Relaxed structures: La2Cu2O5

In La2Cu2O5, one La atom in 8 was replaced by Zr, Ba or Hf. All runs used one cell of 36 atoms, in which the atoms and the lattice relaxed.

Zr substituting for La in La2Cu2O5 (Pbam), 1 in 8, relaxed in r2SCAN:
36
Lattice="-5.4896 -0.0002 -3.8438 5.4896 0.0002 -3.8438 -0.0007 -10.5499 0" pbc="T T T"
O 2.101 -8.583 -6.205
O 0.007 -10.538 -5.982
Cu -1.12 -4.162 -5.756
O 0.414 -2.984 -5.835
Cu 1.655 -1.06 -5.791
Cu -1.62 -9.425 -5.734
Cu 1.111 -6.387 -5.747
O -2.757 -5.281 -5.694
O -2.337 -2.258 -5.668
O -0.476 -7.468 -5.643
O -1.211 -9.574 -3.844
Zr -4.624 -9.377 -3.844
O 3.982 -9.202 -3.844
La 1.097 -8.99 -3.844
La -1.96 -6.929 -3.844
La 4.025 -6.597 -3.844
O 1.469 -6.522 -3.844
O -4.51 -6.188 -3.844
O -0.997 -4.221 -3.844
O 4.163 -4.093 -3.844
La 1.583 -3.908 -3.844
La -3.697 -3.784 -3.844
La 4.321 -1.578 -3.844
La -0.972 -1.422 -3.844
O 1.601 -1.058 -3.844
O -3.729 -0.711 -3.844
Cu -1.62 -9.425 -1.954
O -0.476 -7.468 -2.044
O -2.757 -5.281 -1.994
O -2.337 -2.258 -2.019
Cu 1.111 -6.387 -1.941
Cu -1.12 -4.162 -1.932
O 0.414 -2.984 -1.853
Cu 1.655 -1.06 -1.896
O 0.007 -10.538 -1.706
O 2.101 -8.583 -1.483

Zr substituting for La in La2Cu2O5 (Pbam), 1 in 8, relaxed in PBEsol:
36
Lattice="-5.441 -0.0205 -3.8068 5.441 0.0205 -3.8068 -0.0399 -10.4299 0" pbc="T T T"
O -0.045 -10.399 -5.978
O 0.408 -2.908 -5.794
Cu 1.638 -1.029 -5.771
Cu -1.684 -9.357 -5.669
O -0.476 -7.49 -5.69
Cu 1.06 -6.318 -5.7
Cu -1.095 -4.13 -5.704
O -2.731 -5.261 -5.642
O -2.331 -2.276 -5.597
O -3.371 -8.451 -5.274
O -1.186 -9.455 -3.807
Zr -4.705 -9.14 -3.807
O 3.771 -9.119 -3.807
La 1.122 -8.916 -3.807
La -1.913 -6.89 -3.807
La 3.913 -6.482 -3.807
O 1.368 -6.434 -3.807
O -4.472 -6.171 -3.807
O -0.982 -4.192 -3.807
O 4.111 -4.035 -3.807
La -3.66 -3.785 -3.807
La 1.551 -3.828 -3.807
La 4.267 -1.527 -3.807
La -0.983 -1.401 -3.807
O 1.57 -1.064 -3.807
O -3.602 -0.551 -3.807
O -3.371 -8.451 -2.34
O -2.731 -5.261 -1.972
O -2.331 -2.276 -2.017
Cu -1.684 -9.357 -1.945
O -0.476 -7.49 -1.924
Cu 1.06 -6.318 -1.913
Cu -1.095 -4.13 -1.909
O 0.408 -2.908 -1.819
Cu 1.638 -1.029 -1.842
O -0.045 -10.399 -1.635

Ba substituting for La in La2Cu2O5 (Pbam), 1 in 8, relaxed in r2SCAN:
36
Lattice="-5.452 -0.0166 -3.8954 5.452 0.0166 -3.8954 -0.032 -10.6132 0" pbc="T T T"
Cu -1.588 -9.464 -5.861
O -2.385 -2.285 -5.871
O -0.36 -7.536 -5.814
Cu 1.146 -6.417 -5.837
O 2.713 -5.28 -5.818
Cu -1.169 -4.177 -5.841
O 0.347 -3.074 -5.812
Cu 1.536 -1.174 -5.841
O -0.079 -0.096 -5.768
O 2.448 -8.216 -5.678
O 3.776 -9.612 -3.895
O -1.548 -9.419 -3.895
Ba -4.351 -9.155 -3.895
La 1.073 -9.16 -3.895
La -1.651 -6.767 -3.895
La 3.793 -6.783 -3.895
O 1.112 -6.357 -3.895
O -4.29 -6.335 -3.895
O -1.224 -4.191 -3.895
O 4.292 -4.176 -3.895
La -3.84 -3.868 -3.895
La 1.662 -3.838 -3.895
La -1.108 -1.478 -3.895
La 4.355 -1.431 -3.895
O -3.909 -1.276 -3.895
O 1.548 -1.123 -3.895
O 2.448 -8.216 -2.113
O -0.36 -7.536 -1.977
Cu 1.146 -6.417 -1.953
O 2.713 -5.28 -1.973
O 0.347 -3.074 -1.979
O -0.079 -0.096 -2.022
Cu -1.588 -9.464 -1.929
Cu -1.169 -4.177 -1.95
O -2.385 -2.285 -1.92
Cu 1.536 -1.174 -1.95

Ba substituting for La in La2Cu2O5 (Pbam), 1 in 8, relaxed in PBEsol:
36
Lattice="-5.3885 -0.018 -3.8784 5.3885 0.018 -3.8784 -0.0346 -10.5172 0" pbc="T T T"
Cu -1.586 -9.378 -5.834
O -0.377 -7.494 -5.785
Cu 1.111 -6.358 -5.813
O 2.68 -5.233 -5.796
Cu -1.138 -4.144 -5.816
O 0.359 -3.022 -5.794
O -2.341 -2.287 -5.849
Cu 1.538 -1.155 -5.817
O 2.398 -8.122 -5.662
O -0.076 -0.095 -5.742
O 3.706 -9.513 -3.878
O -1.539 -9.343 -3.878
Ba -4.312 -9.073 -3.878
La 1.048 -9.077 -3.878
La -1.646 -6.704 -3.878
La 3.739 -6.717 -3.878
O -4.26 -6.278 -3.878
O 1.091 -6.312 -3.878
O -1.189 -4.154 -3.878
O 4.244 -4.136 -3.878
La -3.786 -3.835 -3.878
La 1.644 -3.803 -3.878
La -1.091 -1.46 -3.878
La 4.311 -1.415 -3.878
O -3.833 -1.263 -3.878
O 1.54 -1.115 -3.878
O 2.398 -8.122 -2.095
O -0.377 -7.494 -1.972
O 2.68 -5.233 -1.96
O 0.359 -3.022 -1.963
O -0.076 -0.095 -2.014
Cu -1.586 -9.378 -1.923
Cu 1.111 -6.358 -1.944
Cu -1.138 -4.144 -1.94
O -2.341 -2.287 -1.908
Cu 1.538 -1.155 -1.94

Hf substituting for La in La2Cu2O5 (Pbam), 1 in 8, relaxed in r2SCAN:
36
Lattice="-5.4939 0.011 -3.8379 5.4939 -0.011 -3.8379 0.0212 -10.59 0" pbc="T T T"
O 2.087 -8.636 -6.199
O 0.022 -0.002 -5.951
O 0.419 -2.999 -5.822
Cu 1.672 -1.071 -5.771
Cu -1.594 -9.448 -5.734
Cu 1.113 -6.398 -5.729
O -2.759 -5.284 -5.678
Cu -1.112 -4.179 -5.745
O -2.328 -2.263 -5.664
O -0.482 -7.457 -5.58
O -1.228 -9.624 -3.838
Hf -4.589 -9.48 -3.838
O 4.146 -9.213 -3.838
La 1.055 -8.996 -3.838
La -2.013 -6.959 -3.838
La 4.06 -6.644 -3.838
O 1.514 -6.543 -3.838
O -4.526 -6.17 -3.838
O -0.989 -4.213 -3.838
O 4.171 -4.122 -3.838
La 1.602 -3.936 -3.838
La -3.681 -3.776 -3.838
La 4.345 -1.617 -3.838
La -0.945 -1.435 -3.838
O 1.625 -1.051 -3.838
O -3.758 -0.762 -3.838
O -0.482 -7.457 -2.095
O -2.759 -5.284 -1.998
O -2.328 -2.263 -2.012
Cu -1.594 -9.448 -1.942
Cu 1.113 -6.398 -1.946
Cu -1.112 -4.179 -1.931
O 0.419 -2.999 -1.853
Cu 1.672 -1.071 -1.905
O 0.022 -0.002 -1.725
O 2.087 -8.636 -1.477

Hf substituting for La in La2Cu2O5 (Pbam), 1 in 8, relaxed in PBEsol:
36
Lattice="-5.4495 0.0118 -3.8145 5.4495 -0.0118 -3.8145 0.0229 -10.4621 0" pbc="T T T"
O 2.066 -8.508 -6.153
O 0.035 -10.447 -5.888
O 0.436 -2.936 -5.776
Cu -1.622 -9.355 -5.693
Cu 1.089 -6.317 -5.696
Cu -1.073 -4.137 -5.711
Cu 1.682 -1.041 -5.736
O -0.483 -7.405 -5.567
O -2.727 -5.224 -5.649
O -2.292 -2.252 -5.618
O -1.243 -9.514 -3.815
Hf -4.59 -9.324 -3.815
O 4.076 -9.142 -3.815
La 1.042 -8.896 -3.815
La -1.992 -6.874 -3.815
La 4.015 -6.561 -3.815
O 1.49 -6.452 -3.815
O -4.481 -6.105 -3.815
O -0.968 -4.169 -3.815
O 4.166 -4.074 -3.815
La 1.613 -3.885 -3.815
La -3.641 -3.72 -3.815
La 4.324 -1.58 -3.815
La -0.902 -1.436 -3.815
O 1.645 -1.038 -3.815
O -3.79 -0.749 -3.815
O -0.483 -7.405 -2.062
O -2.727 -5.224 -1.98
O -2.292 -2.252 -2.011
Cu -1.622 -9.355 -1.936
Cu 1.089 -6.317 -1.933
Cu -1.073 -4.137 -1.919
O 0.436 -2.936 -1.853
Cu 1.682 -1.041 -1.893
O 0.035 -10.447 -1.741
O 2.066 -8.508 -1.476
